Relaxed structures: Sn5STe4

Biaxial strain was applied to Sn5STe4 in the (100) plane. Positive strain is tensile. Indices refer to the conventional cell of the ordered crystal (Imm2). The atoms and the rest of the lattice relaxed, so that the only stress is the imposed one.

Sn5STe4 (Imm2), relaxed in N12 (VASP):
{"group": "Imm2", "cell": {"a": 4.369, "b": 31.034, "c": 4.56}, "sites": [["S", "2b", 0, 0.5, 0.1494], ["Sn", "2a", 0, 0, 0.0049], ["Sn", "4d", 0, 0.2003, 0.0753], ["Sn", "4d", 0, 0.4059, 0.0818], ["Te", "4d", 0, 0.0995, 0.1284], ["Te", "4d", 0, 0.3027, 0.1266]]}

Sn5STe4 (Imm2), -1.5% biaxial strain in the (100) plane, relaxed in r2SCAN (VASP):
{"group": "Imm2", "cell": {"a": 4.441, "b": 30.843, "c": 4.528}, "sites": [["S", "2b", 0, 0.5, 0.1469], ["Sn", "2a", 0, 0, 0.0094], ["Sn", "4d", 0, 0.2003, 0.0793], ["Sn", "4d", 0, 0.4059, 0.0857], ["Te", "4d", 0, 0.0994, 0.1241], ["Te", "4d", 0, 0.3026, 0.1221]]}

Sn5STe4 (Imm2), -1.5% biaxial strain in the (100) plane, relaxed in PBEsol (VASP):
{"group": "Imm2", "cell": {"a": 4.413, "b": 30.41, "c": 4.391}, "sites": [["S", "2b", 0, 0.5, 0.1364], ["Sn", "2a", 0, 0, 0.025], ["Sn", "4d", 0, 0.2011, 0.0909], ["Sn", "4d", 0, 0.4068, 0.0966], ["Te", "4d", 0, 0.0999, 0.1124], ["Te", "4d", 0, 0.3029, 0.1086]]}

Sn5STe4 (Imm2), -1.5% biaxial strain in the (100) plane, relaxed in N12 (VASP):
{"group": "Imm2", "cell": {"a": 4.408, "b": 30.567, "c": 4.492}, "sites": [["S", "2b", 0, 0.5, 0.8558], ["Sn", "2a", 0, 0, 0.9965], ["Sn", "4d", 0, 0.2006, 0.9208], ["Sn", "4d", 0, 0.4063, 0.9143], ["Te", "4d", 0, 0.0995, 0.8735], ["Te", "4d", 0, 0.3028, 0.8759]]}

Sn5STe4 (Imm2), +1.5% biaxial strain in the (100) plane, relaxed in r2SCAN (VASP):
{"group": "Imm2", "cell": {"a": 4.365, "b": 31.783, "c": 4.666}, "sites": [["S", "2b", 0, 0.5, 0.8445], ["Sn", "2a", 0, 0, 0.9916], ["Sn", "4d", 0, 0.1997, 0.9281], ["Sn", "4d", 0, 0.4051, 0.923], ["Te", "4d", 0, 0.0994, 0.8709], ["Te", "4d", 0, 0.3025, 0.8708]]}

Sn5STe4 (Imm2), +1.5% biaxial strain in the (100) plane, relaxed in PBEsol (VASP):
{"group": "Imm2", "cell": {"a": 4.33, "b": 31.336, "c": 4.525}, "sites": [["S", "2b", 0, 0.5, 0.1463], ["Sn", "2a", 0, 0, 0.0224], ["Sn", "4d", 0, 0.2008, 0.0847], ["Sn", "4d", 0, 0.4063, 0.0918], ["Te", "4d", 0, 0.0997, 0.1153], ["Te", "4d", 0, 0.3025, 0.1132]]}

Sn5STe4 (Imm2), +1.5% biaxial strain in the (100) plane, relaxed in N12 (VASP):
{"group": "Imm2", "cell": {"a": 4.332, "b": 31.498, "c": 4.629}, "sites": [["S", "2b", 0, 0.5, 0.1554], ["Sn", "2a", 0, 0, 0.0049], ["Sn", "4d", 0, 0.1998, 0.0721], ["Sn", "4d", 0, 0.4053, 0.0771], ["Te", "4d", 0, 0.0995, 0.1302], ["Te", "4d", 0, 0.3027, 0.1297]]}

Sn5STe4 (Imm2), +3% biaxial strain in the (100) plane, relaxed in r2SCAN (VASP):
{"group": "Imm2", "cell": {"a": 4.33, "b": 32.252, "c": 4.735}, "sites": [["S", "2b", 0, 0.5, 0.162], ["Sn", "2a", 0, 0, 0.0077], ["Sn", "4d", 0, 0.1987, 0.0672], ["Sn", "4d", 0, 0.404, 0.0733], ["Te", "4d", 0, 0.0997, 0.1317], ["Te", "4d", 0, 0.303, 0.1321]]}

Sn5STe4 (Imm2), +3% biaxial strain in the (100) plane, relaxed in PBEsol (VASP):
{"group": "Imm2", "cell": {"a": 4.292, "b": 31.8, "c": 4.592}, "sites": [["S", "2b", 0, 0.5, 0.8503], ["Sn", "2a", 0, 0, 0.9803], ["Sn", "4d", 0, 0.2005, 0.9189], ["Sn", "4d", 0, 0.406, 0.9117], ["Te", "4d", 0, 0.0996, 0.8817], ["Te", "4d", 0, 0.3023, 0.8831]]}

Sn5STe4 (Imm2), +3% biaxial strain in the (100) plane, relaxed in N12 (VASP):
{"group": "Imm2", "cell": {"a": 4.299, "b": 31.964, "c": 4.697}, "sites": [["S", "2b", 0, 0.5, 0.8359], ["Sn", "2a", 0, 0, 0.9954], ["Sn", "4d", 0, 0.1976, 0.9336], ["Sn", "4d", 0, 0.4035, 0.9245], ["Te", "4d", 0, 0.0998, 0.8685], ["Te", "4d", 0, 0.3039, 0.8685]]}

Sn5STe4 (Imm2), +3% biaxial strain in the (100) plane, other dimensions held, relaxed in r2SCAN (VASP):
{"group": "Imm2", "cell": {"a": 4.402, "b": 32.252, "c": 4.735}, "sites": [["S", "2b", 0, 0.5, 0.1615], ["Sn", "2a", 0, 0, 0.0032], ["Sn", "4d", 0, 0.1987, 0.0666], ["Sn", "4d", 0, 0.4043, 0.0717], ["Te", "4d", 0, 0.0995, 0.1337], ["Te", "4d", 0, 0.303, 0.1348]]}

Sn5STe4 (Imm2), +3% biaxial strain in the (100) plane, other dimensions held, relaxed in PBEsol (VASP):
{"group": "Imm2", "cell": {"a": 4.37, "b": 31.8, "c": 4.592}, "sites": [["S", "2b", 0, 0.5, 0.8493], ["Sn", "2a", 0, 0, 0.9863], ["Sn", "4d", 0, 0.2002, 0.9207], ["Sn", "4d", 0, 0.4059, 0.9141], ["Te", "4d", 0, 0.0995, 0.8788], ["Te", "4d", 0, 0.3023, 0.8794]]}

Sn5STe4 (Imm2), +3% biaxial strain in the (100) plane, other dimensions held, relaxed in N12 (VASP):
{"group": "Imm2", "cell": {"a": 4.37, "b": 31.964, "c": 4.697}, "sites": [["S", "2b", 0, 0.5, 0.1656], ["Sn", "2a", 0, 0, 0.0005], ["Sn", "4d", 0, 0.197, 0.0641], ["Sn", "4d", 0, 0.4035, 0.0743], ["Te", "4d", 0, 0.0996, 0.1338], ["Te", "4d", 0, 0.3042, 0.134]]}
